Relaxed structures from a DFT study of Ru on B's site in BAs (F-43m)

They can include metastable forms and reference structures, such as a clean host or a free molecule. Learned potentials proposed many of the starting structures, and made any amorphous part.

A periodic cell (As27B26Ru, charge -1), relaxed in r2SCAN:
54
Lattice="-7.1767 0 7.1767 0 7.1767 7.1767 -7.1767 7.1767 0" pbc="T T T"
B -2.472 2.479 0.044
B -4.713 4.711 0.04
B -4.796 2.377 2.436
B -7.182 4.799 2.385
B -2.375 4.798 2.436
B -9.553 7.168 2.387
B -4.798 7.183 2.384
As -3.586 3.588 3.609
As -5.983 5.984 3.577
As -8.365 8.368 3.578
B -7.207 2.448 4.783
B -9.567 4.786 4.795
B -4.792 4.795 4.801
B -11.922 7.141 4.796
B -7.173 7.176 4.791
B -2.432 7.207 4.787
B -9.557 9.556 4.799
B -4.782 9.568 4.795
B -7.136 11.909 4.79
As -5.987 3.595 5.985
As -8.368 5.983 5.986
As -3.589 5.99 5.986
As -10.758 8.361 5.986
As -5.98 8.37 5.986
As -8.36 10.756 5.985
B -4.785 2.39 7.172
B -7.177 4.789 7.197
B -2.387 4.784 7.171
B -9.563 7.172 7.197
B -4.784 7.181 7.197
B -7.171 9.562 7.197
As -8.373 3.596 8.39
As -10.758 5.975 8.39
As -5.98 5.984 8.392
As -13.155 8.372 8.368
As -8.368 8.369 8.392
As -3.59 8.378 8.39
As -10.763 10.764 8.357
As -5.974 10.757 8.39
As -8.369 13.151 8.37
B -7.174 7.176 9.606
B -14.342 9.555 9.562
B -9.573 9.576 9.577
B -11.952 11.953 9.576
As -10.786 8.368 10.745
As -13.157 10.738 10.744
As -8.367 10.795 10.741
As -8.352 5.992 10.822
As -5.995 8.359 10.822
As -10.745 13.16 10.75
As -8.631 8.65 13.069
As -12.943 12.926 13.116
As -10.771 10.773 13.168
Ru -7.205 7.202 14.011

A periodic cell (As27B26Ru, charge -1, atomic moments summing to 1.4 μB), relaxed in r2SCAN:
54
Lattice="-7.1767 0 7.1767 0 7.1767 7.1767 -7.1767 7.1767 0" pbc="T T T"
B -7.172 4.776 2.424
B -9.575 7.183 2.424
B -4.777 7.173 2.423
B -7.18 9.58 2.424
As -3.587 3.589 3.59
As -5.981 5.982 3.598
As -8.371 8.374 3.598
B -9.572 4.781 4.792
B -4.783 4.785 4.804
B -7.176 7.178 4.8
B -9.569 9.57 4.804
As -5.987 3.581 5.983
As -8.376 5.978 5.984
As -3.578 5.989 5.984
As -10.774 8.366 5.984
As -5.975 8.377 5.984
As -8.365 10.774 5.982
B -9.594 2.423 7.173
B -7.178 4.782 7.187
B -9.573 7.175 7.187
B -4.778 7.18 7.187
B -11.969 9.564 7.188
B -7.174 9.573 7.186
B -9.559 11.968 7.187
As -8.372 3.577 8.371
As -10.779 5.98 8.37
As -5.979 5.983 8.375
As -8.372 8.373 8.375
As -3.572 8.375 8.37
As -10.764 10.766 8.366
As -5.98 10.778 8.37
As -13.113 8.424 8.488
As -8.417 13.108 8.488
B -9.564 4.79 9.569
B -7.176 7.178 9.579
B -9.568 9.57 9.576
B -4.787 9.565 9.569
B -11.96 11.962 9.576
As -8.372 5.981 10.769
As -10.766 8.368 10.759
As -5.98 8.375 10.77
As -13.162 10.764 10.759
As -8.367 10.768 10.759
As -10.763 13.164 10.759
B -9.595 7.186 11.935
B -7.185 9.6 11.934
B -14.343 11.932 11.934
B -11.933 14.345 11.936
B -11.956 9.575 11.968
As -8.526 8.537 13.018
As -13.006 12.998 13.019
As -10.765 10.767 13.171
Ru -7.179 7.18 14.239
B -11.936 11.934 14.349

A periodic cell (As27B26Ru, charge -3), relaxed in r2SCAN:
54
Lattice="-7.1767 0 7.1767 0 7.1767 7.1767 -7.1767 7.1767 0" pbc="T T T"
B -2.449 2.437 0.034
B -4.754 4.731 0.025
B -4.826 7.182 2.384
B -7.172 9.535 2.389
As -3.593 3.583 3.585
As -5.992 5.973 3.572
As -8.379 8.363 3.574
B -4.799 4.781 4.802
B -7.185 7.168 4.79
B -2.435 7.184 4.772
B -9.571 9.556 4.803
B -4.789 9.564 4.797
B -7.162 11.913 4.768
As -5.987 3.572 5.978
As -8.385 5.969 5.982
As -3.587 5.974 5.979
As -10.782 8.362 5.98
As -5.983 8.369 5.98
As -8.379 10.765 5.978
B -7.185 4.772 7.189
B -9.581 7.167 7.191
B -4.787 7.172 7.188
B -11.984 9.547 7.197
B -7.182 9.566 7.188
B -9.566 11.962 7.196
As -8.385 3.567 8.38
As -10.791 5.97 8.376
As -5.985 5.975 8.38
As -13.207 8.336 8.364
As -8.38 8.365 8.381
As -3.58 8.369 8.379
As -10.773 10.755 8.369
As -5.984 10.771 8.381
As -8.351 13.176 8.366
B -9.555 4.802 9.567
B -7.183 7.169 9.599
B -4.812 9.537 9.57
B -9.579 9.562 9.592
B -11.968 11.949 9.591
B -7.201 11.978 9.565
B -9.549 14.33 9.566
As -10.796 8.35 10.747
As -13.175 10.738 10.75
As -8.385 5.968 10.795
As -5.981 8.368 10.797
As -8.369 10.774 10.752
As -10.755 13.159 10.75
B -7.202 9.597 11.949
B -9.579 11.949 11.975
B -11.934 14.322 11.95
As -8.63 8.625 13.005
As -12.942 12.91 13.019
As -10.776 10.761 13.185
Ru -7.204 7.179 13.981

A periodic cell (As27B26Ru, charge -3, atomic moments summing to 1.2 μB), relaxed in r2SCAN:
54
Lattice="-7.1767 0 7.1767 0 7.1767 7.1767 -7.1767 7.1767 0" pbc="T T T"
B -0.09 2.413 2.434
B -4.779 7.087 2.425
As -3.589 3.588 3.581
As -6.002 5.949 3.562
As -8.404 8.353 3.562
B -4.796 4.795 4.789
B -7.186 7.167 4.771
B -9.559 9.556 4.788
B -4.797 9.56 4.783
As -6 3.575 5.936
As -10.782 8.353 5.935
As -8.391 5.964 5.958
As -3.573 5.985 5.978
As -5.988 8.366 5.965
As -8.37 10.78 5.978
B -4.794 2.385 7.072
B -7.188 4.767 7.168
B -9.59 7.165 7.168
B -4.793 7.169 7.175
B -7.184 9.56 7.175
B -9.526 12.003 7.187
Ru -13.982 7.525 7.47
As -10.749 10.782 8.317
As -8.395 3.571 8.359
As -10.785 5.959 8.359
As -5.991 5.969 8.358
As -8.387 8.361 8.358
As -3.584 8.367 8.358
As -5.987 10.769 8.358
As -8.324 13.203 8.383
As -12.709 8.843 8.887
B -9.559 4.796 9.57
B -4.81 4.762 9.567
B -7.185 7.169 9.567
B -9.593 9.546 9.565
B -4.797 9.557 9.562
B -7.211 11.943 9.569
B -9.583 14.322 9.568
As -8.396 10.737 10.73
As -10.788 13.136 10.728
As -8.372 5.982 10.784
As -10.724 8.318 10.811
As -5.988 8.366 10.757
As -13.213 10.813 10.814
B -7.223 9.573 11.93
B -9.591 11.938 11.943
B -11.958 14.306 11.925
B -9.527 7.202 12.017
B -14.333 12 12.016
As -10.778 10.749 13.145
As -8.365 8.421 13.177
As -13.11 13.148 13.162
B -9.59 9.577 14.323
B -11.957 11.934 14.319

A periodic cell (As27B26Ru, charge -2, atomic moments summing to 0.6 μB), relaxed in r2SCAN:
54
Lattice="-7.1767 0 7.1767 0 7.1767 7.1767 -7.1767 7.1767 0" pbc="T T T"
B -2.449 2.455 0.031
B -4.733 4.732 0.02
B -7.189 4.806 2.388
B -9.545 7.164 2.39
B -4.808 7.191 2.385
B -7.16 9.549 2.389
As -3.587 3.59 3.59
As -5.98 5.982 3.579
As -8.37 8.373 3.58
B -7.199 2.439 4.773
B -9.572 4.78 4.794
B -4.787 4.791 4.801
B -11.92 7.147 4.776
B -7.175 7.177 4.789
B -2.431 7.203 4.775
B -9.564 9.566 4.8
B -4.779 9.573 4.794
B -7.144 11.918 4.775
As -5.981 3.586 5.981
As -8.373 5.98 5.981
As -3.581 5.986 5.983
As -10.769 8.368 5.982
As -5.979 8.374 5.981
As -8.367 10.77 5.98
B -7.176 4.785 7.188
B -9.569 7.175 7.189
B -4.782 7.18 7.189
B -11.968 9.562 7.189
B -7.174 9.571 7.189
B -9.56 11.967 7.189
As -8.371 3.582 8.381
As -10.774 5.981 8.377
As -5.98 5.982 8.385
As -13.177 8.359 8.368
As -8.372 8.373 8.384
As -3.577 8.375 8.381
As -10.764 10.765 8.366
As -5.979 10.775 8.379
As -8.355 13.17 8.373
B -9.553 4.802 9.58
B -7.176 7.178 9.599
B -9.571 9.574 9.585
B -4.797 9.554 9.58
B -11.956 11.956 9.583
As -10.787 8.361 10.746
As -13.166 10.743 10.748
As -8.36 10.789 10.746
As -10.743 13.167 10.748
As -8.367 5.985 10.803
As -5.982 8.371 10.802
As -8.615 8.633 13.031
As -12.943 12.933 13.056
As -10.767 10.768 13.181
Ru -7.195 7.208 14.014

A periodic cell (As64B63Ru, charge -1), relaxed in r2SCAN:
128
Lattice="-9.5689 0 9.5689 0 9.5689 9.5689 -9.5689 9.5689 0" pbc="T T T"
B -2.381 4.77 2.387
B -9.566 7.16 2.411
B -11.96 9.561 2.406
B -7.126 9.562 2.441
B -9.546 11.955 2.416
As -3.584 3.582 3.588
As -5.976 5.977 3.591
As -8.364 8.368 3.595
As -10.756 10.76 3.594
B -4.782 -0.001 4.784
B -4.78 4.777 4.787
B -11.959 7.174 4.785
B -7.175 7.169 4.793
B -9.562 9.561 4.79
B -11.953 11.954 4.786
B -7.172 11.958 4.786
B -9.565 14.353 4.787
As -5.98 3.582 5.984
As -8.371 5.974 5.981
As -3.585 5.981 5.983
As -10.761 8.369 5.983
As -5.979 8.372 5.977
As -13.153 10.764 5.982
As -8.369 10.764 5.982
As -10.763 13.158 5.983
B -2.474 9.542 7.092
B -7.18 4.77 7.186
B -14.352 7.175 7.178
B -9.566 7.167 7.179
B -4.783 7.174 7.182
B -16.731 9.561 7.176
B -11.957 9.563 7.178
B -7.173 9.564 7.178
B -14.349 11.954 7.182
B -9.564 11.959 7.178
B -4.786 11.955 7.173
B -11.953 14.354 7.182
B -7.176 14.355 7.178
As -8.372 3.565 8.38
As -10.762 5.971 8.374
As -5.981 5.977 8.37
As -13.152 8.369 8.376
As -8.37 8.368 8.372
As -3.581 8.37 8.371
As -15.542 10.76 8.38
As -10.762 10.765 8.373
As -5.979 10.763 8.373
As -13.153 13.158 8.373
As -8.37 13.159 8.375
As -10.757 15.554 8.378
B -9.566 4.767 9.569
B -16.728 7.163 9.569
B -11.957 7.167 9.57
B -7.174 7.169 9.569
B -14.346 9.561 9.574
B -9.566 9.564 9.569
B -4.777 9.564 9.567
B -16.721 11.954 9.59
B -11.957 11.959 9.571
B -7.174 11.957 9.569
B -2.453 12.009 9.579
B -14.349 14.353 9.57
B -9.563 14.353 9.572
B -4.81 14.373 9.568
B -11.957 16.738 9.579
As -10.755 3.566 10.763
As -13.155 5.973 10.765
As -8.372 5.972 10.764
As -15.541 8.368 10.773
As -10.763 8.369 10.766
As -5.976 8.371 10.763
As -13.153 10.763 10.766
As -8.37 10.764 10.766
As -3.581 10.762 10.766
As -15.536 13.164 10.767
As -10.761 13.158 10.765
As -5.98 13.159 10.765
As -13.158 15.547 10.762
As -8.368 15.552 10.768
As -10.766 17.898 10.816
As -17.841 10.762 10.866
B -14.343 7.169 11.961
B -9.566 7.17 11.961
B -11.958 9.564 11.962
B -7.174 9.564 11.961
B -14.35 11.956 11.963
B -9.566 11.957 11.962
B -4.782 11.952 11.958
B -16.741 14.349 11.964
B -7.175 14.347 11.961
B -11.957 14.355 11.96
B -14.35 16.742 11.962
As -10.766 5.977 13.154
As -13.159 8.372 13.157
As -8.373 8.372 13.159
As -15.538 10.76 13.166
As -10.762 10.762 13.157
As -5.981 10.768 13.155
As -17.938 13.164 13.169
As -13.152 13.158 13.154
As -8.371 13.159 13.156
As -15.547 15.549 13.158
As -10.759 15.553 13.156
As -13.16 17.942 13.164
B -14.381 9.569 14.324
B -11.963 11.956 14.349
B -9.568 14.374 14.326
B -11.955 7.174 14.352
B -9.568 9.564 14.358
B -7.178 11.952 14.354
B -14.35 14.35 14.354
B -16.742 16.742 14.354
As -13.208 10.748 15.495
As -10.752 13.193 15.507
As -17.943 15.548 15.546
As -15.541 17.943 15.544
As -10.765 8.369 15.553
As -8.369 10.762 15.554
As -15.549 13.159 15.552
As -13.155 15.55 15.551
B -9.556 12.01 16.681
B -11.961 14.348 16.743
B -19.124 16.738 16.746
As -11.099 11.041 17.601
As -15.549 15.554 17.945
As -17.893 17.902 17.939
As -13.197 13.193 17.952
Ru -9.732 9.81 18.981

A periodic cell (As64B63Ru, charge -1), relaxed in r2SCAN:
128
Lattice="-9.5689 0 9.5689 0 9.5689 9.5689 -9.5689 9.5689 0" pbc="T T T"
B -2.458 2.455 0.025
B -4.81 4.812 0
B -7.154 7.156 0.004
B -7.172 4.777 2.394
B -9.563 7.154 2.415
B -11.96 9.551 2.41
B -7.153 9.566 2.414
B -9.551 11.959 2.411
As -3.582 3.581 3.588
As -5.975 5.973 3.592
As -8.364 8.363 3.595
As -10.757 10.755 3.592
B -9.567 4.812 4.758
B -4.778 4.779 4.789
B -11.96 7.176 4.785
B -7.172 7.171 4.794
B -14.351 9.566 4.785
B -9.562 9.562 4.789
B -4.813 9.566 4.755
B -11.953 11.955 4.785
B -7.176 11.961 4.786
As -5.979 3.581 5.984
As -8.37 5.976 5.98
As -3.583 5.978 5.984
As -10.76 8.366 5.983
As -5.978 8.368 5.98
As -13.154 10.761 5.981
As -8.368 10.76 5.984
As -10.761 13.155 5.982
B -9.539 2.455 7.109
B -2.467 9.543 7.099
B -11.959 4.785 7.177
B -7.177 4.779 7.184
B -14.352 7.176 7.176
B -9.565 7.171 7.18
B -4.781 7.177 7.183
B -16.726 9.552 7.174
B -11.958 9.564 7.178
B -7.172 9.566 7.18
B -14.35 11.955 7.182
B -9.564 11.96 7.178
B -4.785 11.961 7.175
B -11.954 14.353 7.182
B -7.176 14.355 7.177
B -9.554 16.733 7.178
As -8.366 3.574 8.38
As -10.76 5.974 8.376
As -5.978 5.976 8.37
As -13.153 8.367 8.375
As -8.369 8.368 8.374
As -3.578 8.366 8.375
As -15.544 10.756 8.378
As -10.762 10.762 8.373
As -5.976 10.761 8.375
As -13.154 13.155 8.375
As -8.369 13.155 8.375
As -10.757 15.547 8.379
B -9.566 4.773 9.57
B -11.956 7.172 9.571
B -7.173 7.173 9.57
B -14.347 9.563 9.573
B -9.566 9.567 9.57
B -4.775 9.567 9.569
B -16.723 11.96 9.586
B -11.958 11.96 9.571
B -7.172 11.96 9.57
B -14.35 14.355 9.571
B -9.563 14.351 9.573
B -11.958 16.732 9.583
As -10.757 3.574 10.768
As -13.156 5.976 10.766
As -8.37 5.972 10.765
As -15.542 8.364 10.771
As -10.762 8.368 10.767
As -5.973 8.37 10.764
As -17.877 10.766 10.825
As -13.153 10.76 10.767
As -8.368 10.763 10.766
As -3.577 10.756 10.77
As -15.537 13.162 10.763
As -10.761 13.155 10.767
As -5.976 13.156 10.767
As -13.159 15.542 10.763
As -8.365 15.544 10.771
As -10.765 17.884 10.824
B -11.952 4.778 11.959
B -14.343 7.172 11.964
B -9.566 7.173 11.962
B -11.957 9.566 11.964
B -7.173 9.567 11.962
B -14.35 11.962 11.961
B -9.565 11.96 11.964
B -4.779 11.953 11.959
B -16.741 14.35 11.964
B -11.959 14.355 11.96
B -14.349 16.744 11.963
As -10.765 5.977 13.157
As -13.156 8.368 13.158
As -8.371 8.371 13.159
As -15.55 10.761 13.154
As -10.762 10.762 13.159
As -5.977 10.763 13.158
As -17.942 13.162 13.167
As -13.153 13.156 13.155
As -8.369 13.156 13.159
As -15.547 15.547 13.159
As -10.76 15.549 13.155
As -13.16 17.941 13.165
B -11.953 7.177 14.354
B -9.567 9.568 14.359
B -11.96 11.962 14.351
B -7.176 11.953 14.355
B -19.134 14.355 14.355
B -14.351 14.352 14.355
B -16.742 16.745 14.355
As -13.205 10.745 15.499
As -10.746 13.2 15.506
As -17.941 15.543 15.545
As -15.54 17.942 15.544
As -10.76 8.366 15.556
As -8.364 10.757 15.556
As -15.55 13.155 15.551
As -13.154 15.548 15.552
As -11.103 11.094 17.596
As -15.551 15.55 17.945
As -17.885 17.89 17.939
As -13.199 13.199 17.957
Ru -9.772 9.778 18.939

A periodic cell (As64B63Ru, charge +1), relaxed in r2SCAN:
128
Lattice="-9.5689 0 9.5689 0 9.5689 9.5689 -9.5689 9.5689 0" pbc="T T T"
B -2.428 2.428 0.013
B -4.785 4.785 0.01
B -7.142 7.141 0.012
B -2.426 0.011 2.427
B -4.787 2.394 2.395
B -0.012 2.428 2.428
B -7.175 4.782 2.395
B -2.394 4.787 2.395
B -9.559 7.143 2.427
B -4.782 7.176 2.394
B -7.142 9.558 2.428
As -3.589 3.589 3.589
As -5.981 5.981 3.589
As -8.374 8.373 3.6
As -10.765 10.764 3.599
B -4.784 0.009 4.785
B -7.175 2.394 4.783
B -2.395 2.394 4.787
B -9.561 4.785 4.785
B -4.785 4.785 4.785
B -0.009 4.784 4.785
B -11.961 7.178 4.79
B -7.176 7.175 4.788
B -2.394 7.175 4.782
B -9.569 9.569 4.79
B -4.785 9.56 4.785
B -7.178 11.961 4.79
As -5.981 3.589 5.981
As -8.372 5.981 5.983
As -3.588 5.981 5.981
As -10.765 8.373 5.984
As -5.982 8.371 5.983
As -13.156 10.766 5.983
As -8.373 10.764 5.984
As -10.766 13.156 5.983
B -7.141 0.011 7.142
B -9.557 2.429 7.141
B -0.012 7.141 7.142
B -2.429 9.557 7.142
B -4.783 2.395 7.176
B -11.961 4.789 7.178
B -7.175 4.787 7.176
B -2.395 4.782 7.176
B -14.348 7.178 7.177
B -9.568 7.178 7.178
B -4.788 7.175 7.176
B -11.961 9.57 7.178
B -7.178 9.568 7.178
B -9.57 11.961 7.178
B -4.79 11.961 7.178
B -7.178 14.348 7.178
As -8.374 3.599 8.374
As -10.765 5.984 8.374
As -5.982 5.981 8.373
As -13.154 8.373 8.374
As -8.373 8.373 8.374
As -3.599 8.373 8.375
As -15.54 10.764 8.374
As -10.765 10.765 8.374
As -5.984 10.764 8.374
As -13.156 13.156 8.373
As -8.373 13.154 8.374
As -10.765 15.539 8.374
Ru -9.565 0.003 9.564
B -7.142 2.429 9.559
B -9.569 4.791 9.57
B -4.784 4.785 9.561
B -2.427 7.143 9.56
B -11.961 7.177 9.571
B -7.177 7.178 9.569
B -14.349 9.569 9.569
B -9.569 9.569 9.57
B -4.79 9.569 9.57
B -11.961 11.961 9.569
B -7.178 11.961 9.57
B -9.569 14.349 9.569
As -10.764 3.599 10.765
As -13.156 5.982 10.767
As -8.373 5.984 10.765
As -15.539 8.373 10.765
As -10.765 8.373 10.766
As -5.984 8.373 10.765
As -13.154 10.764 10.765
As -8.373 10.765 10.766
As -3.599 10.764 10.766
As -15.529 13.178 10.771
As -10.765 13.154 10.765
As -5.982 13.155 10.767
As -13.177 15.53 10.771
As -8.374 15.538 10.765
As -17.815 10.893 10.893
As -10.888 17.819 10.888
B -7.177 4.789 11.961
B -9.57 7.178 11.961
B -4.789 7.177 11.961
B -11.961 9.568 11.961
B -7.178 9.57 11.961
B -14.349 11.961 11.961
B -9.569 11.961 11.961
B -11.961 14.349 11.961
As -10.766 5.982 13.157
As -13.156 8.372 13.156
As -8.373 8.373 13.155
As -15.529 10.771 13.178
As -10.765 10.765 13.155
As -5.982 10.765 13.157
As -17.936 13.177 13.178
As -13.157 13.157 13.158
As -8.373 13.155 13.157
As -15.549 15.549 13.158
As -10.771 15.53 13.177
As -13.177 17.936 13.178
B -7.177 7.178 14.349
B -9.569 9.569 14.349
B -11.961 11.961 14.35
B -14.353 14.353 14.354
As -10.764 8.373 15.539
As -13.177 10.771 15.53
As -8.373 10.764 15.54
As -15.549 13.157 15.55
As -10.771 13.178 15.529
As -17.935 15.529 15.529
As -13.158 15.549 15.549
As -15.528 17.936 15.529
As -10.895 10.895 17.813
As -17.814 17.813 17.814
As -13.178 13.177 17.936
As -15.529 15.529 17.935

A periodic cell (As64B63Ru, atomic moments summing to 0.7 μB), relaxed in r2SCAN:
128
Lattice="-9.5689 0 9.5689 0 9.5689 9.5689 -9.5689 9.5689 0" pbc="T T T"
B -4.794 4.794 0.001
B -7.144 7.145 0.005
B -2.387 4.776 2.387
B -9.56 7.141 2.426
B -11.98 9.564 2.414
B -7.127 9.559 2.439
B -9.563 11.976 2.418
As -3.586 3.582 3.585
As -5.977 5.976 3.588
As -8.367 8.367 3.598
As -10.761 10.758 3.592
B -4.784 0.002 4.782
B -9.564 4.794 4.772
B -4.782 4.78 4.784
B 0 4.786 4.785
B -11.961 7.178 4.783
B -7.173 7.172 4.789
B -9.565 9.566 4.787
B -4.791 9.562 4.775
B -11.958 11.958 4.783
B -7.175 11.961 4.785
As -5.98 3.582 5.979
As -8.371 5.976 5.981
As -3.586 5.978 5.98
As -10.763 8.37 5.981
As -5.979 8.369 5.981
As -13.155 10.763 5.98
As -8.372 10.763 5.981
As -10.764 13.155 5.98
B -2.457 9.565 7.107
B -7.177 4.777 7.178
B -14.353 7.178 7.174
B -9.568 7.173 7.175
B -4.783 7.175 7.177
B 0 7.158 7.159
B -16.722 9.566 7.155
B -11.959 9.567 7.176
B -7.176 9.567 7.176
B -14.351 11.958 7.177
B -9.567 11.961 7.176
B -11.959 14.352 7.176
B -7.178 14.356 7.176
As -8.377 3.58 8.375
As -10.764 5.977 8.37
As -5.98 5.977 8.37
As -13.155 8.37 8.372
As -8.372 8.369 8.371
As -3.588 8.373 8.37
As -15.543 10.759 8.374
As -10.764 10.764 8.371
As -5.981 10.763 8.371
As -13.154 13.155 8.371
As -8.372 13.156 8.373
As -10.763 15.546 8.374
B -9.569 4.78 9.565
B -4.78 4.786 9.565
B -11.96 7.173 9.567
B -7.176 7.173 9.566
B -14.349 9.566 9.569
B -9.568 9.567 9.567
B -4.785 9.567 9.565
B -16.716 11.977 9.572
B -11.959 11.961 9.568
B -7.176 11.961 9.567
B -2.447 12.008 9.563
B -9.567 14.352 9.569
B -11.977 16.725 9.569
As -10.759 3.579 10.756
As -13.153 5.974 10.763
As -8.373 5.976 10.76
As -15.538 8.367 10.767
As -10.764 8.369 10.763
As -5.981 8.37 10.761
As -13.154 10.762 10.763
As -8.371 10.764 10.763
As -3.587 10.759 10.758
As -15.532 13.171 10.763
As -10.763 13.156 10.763
As -5.978 13.154 10.763
As -13.167 15.539 10.763
As -8.369 15.542 10.766
As -17.81 10.83 10.891
As -10.826 17.838 10.865
B -7.176 4.785 11.958
B -14.346 7.171 11.96
B -9.568 7.173 11.957
B -4.785 7.177 11.959
B -11.96 9.567 11.958
B -7.175 9.567 11.958
B -14.349 11.962 11.958
B -9.567 11.961 11.958
B -4.782 11.956 11.956
B -7.173 14.348 11.96
B -11.959 14.355 11.957
As -13.157 13.16 13.149
As -10.764 5.975 13.153
As -13.154 8.368 13.155
As -8.373 8.371 13.152
As -15.527 10.763 13.176
As -10.764 10.763 13.152
As -5.979 10.763 13.154
As -17.94 13.17 13.17
As -8.371 13.155 13.155
As -15.55 15.549 13.155
As -10.765 15.536 13.169
As -13.169 17.941 13.168
B -11.957 7.174 14.35
B -7.176 7.178 14.35
B -9.569 9.568 14.347
B -11.964 11.965 14.341
B -7.176 11.957 14.35
B -14.354 14.355 14.349
As -10.764 8.374 15.542
As -13.193 10.766 15.509
As -8.374 10.76 15.543
As -15.554 13.161 15.547
As -10.766 13.191 15.511
As -17.941 15.541 15.538
As -13.159 15.553 15.545
As -15.537 17.942 15.535
B -14.361 11.965 16.739
B -9.567 12.012 16.683
B -11.964 14.359 16.739
As -10.969 10.951 17.723
As -13.191 13.189 17.937
As -15.537 15.538 17.941
As -17.847 17.849 17.88
Ru -9.638 9.671 19.078

A periodic cell (As27B26Ru, charge +1), relaxed in r2SCAN:
54
Lattice="-7.1767 0 7.1767 0 7.1767 7.1767 -7.1767 7.1767 0" pbc="T T T"
B -2.428 2.427 0.004
B -4.767 4.766 0.004
Ru -7.19 7.187 0.085
B -2.432 0.031 2.426
B -4.793 2.401 2.4
B -0.026 2.432 2.427
B -7.17 4.761 2.425
B -2.4 4.791 2.4
B -4.764 7.161 2.425
As -3.596 3.595 3.591
As -5.994 5.99 3.598
As -8.377 8.377 3.599
B -4.778 0.027 4.775
B -7.173 2.416 4.773
B -2.399 2.399 4.79
B -9.575 4.794 4.795
B -4.796 4.792 4.789
B -0.022 4.777 4.775
B -7.185 7.184 4.794
B -2.418 7.165 4.773
B -4.796 9.575 4.795
As -5.994 3.604 5.984
As -8.38 5.989 5.985
As -3.607 5.991 5.983
As -10.764 8.378 5.985
As -5.99 8.378 5.985
As -8.377 10.765 5.985
B -4.77 2.425 7.154
B -7.186 4.795 7.184
B -2.427 4.768 7.154
B -9.575 7.183 7.184
B -4.796 7.185 7.185
B -7.184 9.573 7.184
As -8.382 3.603 8.37
As -10.766 5.985 8.371
As -5.991 5.99 8.375
As -8.378 8.377 8.374
As -3.605 8.383 8.37
As -10.774 10.773 8.387
As -5.988 10.766 8.371
As -13.026 8.522 8.515
As -8.525 13.024 8.515
B -4.801 4.799 9.577
B -7.185 7.184 9.574
B -9.571 9.569 9.575
As -8.378 5.988 10.763
As -10.765 8.382 10.776
As -5.992 8.379 10.763
As -13.166 10.782 10.778
As -8.382 10.763 10.775
As -10.784 13.164 10.778
As -8.487 8.484 13.057
As -13.065 13.065 13.06
As -10.774 10.773 13.156

A periodic cell (As27B26Ru, net moment 1 μB), relaxed in HSE06:
54
Lattice="-7.1767 0 7.1767 0 7.1767 7.1767 -7.1767 7.1767 0" pbc="T T T"
B -2.44 2.445 0.015
B -4.737 4.735 0.015
B -2.404 0.012 2.406
B -4.791 2.387 2.411
B -0.006 2.408 2.406
B -7.169 4.77 2.406
B -2.384 4.792 2.411
B -4.771 7.166 2.406
As -3.588 3.589 3.595
As -5.984 5.984 3.584
As -8.367 8.371 3.585
B -7.185 2.428 4.773
B -9.568 4.785 4.793
B -4.789 4.791 4.791
B -11.933 7.173 4.777
B -7.176 7.178 4.788
B -2.419 7.182 4.776
B -9.563 9.564 4.791
B -4.784 9.57 4.793
B -7.166 11.928 4.774
As -5.988 3.598 5.98
As -8.371 5.983 5.98
As -3.595 5.989 5.981
As -10.756 8.366 5.981
As -5.981 8.372 5.98
As -8.364 10.757 5.98
B -4.772 2.406 7.159
B -7.178 4.791 7.187
B -2.403 4.772 7.159
B -9.565 7.174 7.187
B -4.787 7.181 7.187
B -7.174 9.565 7.186
As -8.375 3.596 8.372
As -10.759 5.975 8.372
As -5.982 5.986 8.378
As -8.37 8.37 8.378
As -3.592 8.38 8.373
As -10.764 10.766 8.37
As -5.977 10.76 8.372
As -13.079 8.451 8.454
As -8.448 13.079 8.455
B -7.176 7.178 9.585
B -9.567 9.569 9.572
B -11.962 11.963 9.573
As -8.363 5.987 10.785
As -10.77 8.374 10.759
As -5.989 8.368 10.785
As -13.156 10.758 10.757
As -8.372 10.774 10.757
As -10.759 13.158 10.76
As -8.547 8.557 13.063
As -12.987 12.98 13.068
As -10.765 10.767 13.162
Ru -7.18 7.183 14.238

A periodic cell (As27B26Ru, charge -1), relaxed in HSE06:
54
Lattice="-7.1767 0 7.1767 0 7.1767 7.1767 -7.1767 7.1767 0" pbc="T T T"
B -2.475 2.48 0.043
B -4.706 4.705 0.039
B -4.796 2.378 2.436
B -2.376 4.798 2.436
As -3.587 3.588 3.61
As -5.984 5.985 3.574
As -8.366 8.369 3.576
B -7.215 2.446 4.785
B -9.568 4.785 4.795
B -4.793 4.796 4.8
B -11.922 7.136 4.796
B -7.175 7.176 4.789
B -2.432 7.214 4.79
B -9.557 9.557 4.8
B -4.782 9.568 4.795
B -7.131 11.911 4.792
As -5.989 3.595 5.985
As -8.37 5.983 5.984
As -3.591 5.992 5.986
As -10.759 8.361 5.986
As -5.98 8.371 5.984
As -8.36 10.757 5.985
B -4.785 2.392 7.173
B -7.179 4.79 7.197
B -2.388 4.784 7.173
B -9.563 7.172 7.197
B -4.786 7.182 7.197
B -7.171 9.563 7.197
As -8.376 3.596 8.389
As -10.758 5.975 8.389
As -5.981 5.984 8.389
As -13.155 8.374 8.364
As -8.368 8.369 8.39
As -3.593 8.379 8.39
As -10.763 10.765 8.356
As -5.974 10.758 8.389
As -8.372 13.155 8.364
B -11.975 7.187 9.56
B -7.174 7.176 9.606
B -14.34 9.557 9.562
B -9.572 9.575 9.575
B -11.954 11.954 9.575
B -7.187 11.976 9.559
B -9.555 14.343 9.563
As -10.785 8.368 10.744
As -13.157 10.739 10.743
As -8.367 10.794 10.74
As -10.744 13.16 10.747
As -8.353 5.993 10.82
As -5.995 8.36 10.82
As -8.619 8.638 13.092
As -12.936 12.922 13.122
As -10.768 10.77 13.171
Ru -7.194 7.193 14.016
